Computed properties of Pd2NiZn (Pmm2)

The starting structure is that of PtAu (P-6m2), with Au replaced by equal parts of Ni and Zn and Pt replaced by Pd in one ordered arrangement.

Method
GPAW relaxed the cell in LDA, with GPAW's LDA PAW data sets, plane waves to 600 eV, Gaussian smearing of 0.1 eV. A copy was also relaxed with the machine-learned potential SevenNet-0 and PBEsol (VASP).

Computing times, on virtual CPUs of a shared server
Method | k-points | One run
LDA (GPAW) | 13×8×8 | 4.6 min on 8 CPUs
PBEsol (VASP) | 13×8×8 | not given
SevenNet-0 | n/a | under 1 s on 1 CPU
One run is the wall time to compute the 4-atom cell from scratch, at fixed geometry with those k-points, plus any analysis of its bands, orbitals and charges, which differs between methods.

The density of states is a broadened average over interpolated bands, and can be 20% or more from the value at the Fermi level itself. The Fermi velocity is from interpolated bands, which at times puts it 10 to 20% too low. The spins were started parallel, and another order may lie lower.

Structure
The crystal is orthorhombic (Pmm2). Its primitive cell in POSCAR format:
Pd2NiZn
1.0
2.7034 0 0
0 4.1631 0
0 0 4.5657
Ni Zn Pd
1 1 2
Direct
0.5 0.5 0.4884
0 0.5 0.9962
0 0 0.3444
0.5 0 0.8377

Stability
At 0 K, SevenNet-0 finds no imaginary vibration in a supercell of 64 atoms.

Properties
Property | LDA | SevenNet-0 | PBEsol
Formation energy (eV/atom) | −0.185 | −0.225 | −0.186
Spin moment per atom (μB) | 0.07 | n/a | 0.10
Volume per atom (Å³) | 12.85 | 14.01 | 13.27
Bulk modulus (GPa) | n/a | 165 | n/a
Density of states at E_F (states/eV per atom) | 0.95 | n/a | 0.96
Mean Fermi velocity (10⁵ m/s) | 2.7 | n/a | 2.7

It has no band gap in LDA, and the states at the Fermi level are mainly Ni d and Pd d. rSCAN in the program GPAW has no result, as it didn't converge within the allowed steps.